Computed properties of Y2PtAl3 (R-3m)

This crystal was derived from La2PtAl3 (R-3m) by replacing La by Y.

We optimised the atoms and lattice with plane-wave r2SCAN in our DFT code, keeping the symmetry. For comparison we relaxed it with PBEsol (our DFT code).

Computing times, on virtual CPUs of a shared AMD EPYC server
Method | k-points | One run
r2SCAN (our DFT code) | 8×8×8 | 34 s on 1 CPU
PBEsol (our DFT code) | 8×8×8 | 22 s on 1 CPU
MS2 (VASP) | 8×8×8 | not given
HSE06 (our DFT code) | 7×7×7 | 28 s on 4 CPUs
HSEsol (our DFT code) | 7×7×7 | 32 s on 4 CPUs
One run is the wall time to compute the 6-atom cell from scratch, at fixed geometry with those k-points, plus any analysis of its bands, orbitals and charges, which differs between methods.

The plasma energy is the unscreened one, from the bands' slopes on the Fermi surface, which was sampled on a fine grid of its own, and not on the k-mesh. It is not the plasmon's energy, which is shifted by transitions between bands. Among metals that have been measured, Drude fits to optical data mostly come within 10% of such values for simple and noble metals. They are up to about 40% lower for transition metals and their compounds, and lower still for strongly correlated ones. The mean over directions is a root mean square. Spin-orbit coupling can matter with Pt: in tests on metals with 5d elements, it lowered the plasma energy by 5% typically and 17% at most. The resistivity is only the part that phonons cause in a perfect, ordered crystal, by the Boltzmann equation with harmonic phonons and no thermal expansion. In tests, half of 74 compounds measured 1.1 to 2 times r2SCAN's value, or 1.2 to 2.1 times PBEsol's, in part from their defects. A quarter measured more, carbides often several times as much, and a few about a third less than was computed. Spin-orbit coupling is left out, and can matter with Pt: in tests with Ta, W, Re, Ir and Pt, leaving it out put the resistivity 4 to 36% low. The mean over directions is the inverse of the mean conductivity, and is near a polycrystal's value.

The crystal is trigonal (R-3m). Its primitive cell in fractional coordinates:
a, b, c = 5.429, 5.429, 5.429 Å; α, β, γ = 61.02°, 61.02°, 61.02°
Al 0 0 0.5
Al 0.5 0 0
Al 0 0.5 0
Y 0.375 0.375 0.375
Y 0.625 0.625 0.625
Pt 0 0 0

Method | Formation energy (eV/atom) | Volume per atom (Å³) | Resistivity from phonons at 300 K (mean over directions), in μΩ cm | Drude plasma energy (mean over directions), in eV
r2SCAN | −0.880 | 19.29 | 23.5 | 4.12
PBEsol | −0.819 | 18.93 | 23.7 | 4.09

It has no band gap in r2SCAN. It has none in HSE06 or HSEsol either.

At 0 K, r2SCAN finds no imaginary vibration in a supercell of 48 atoms.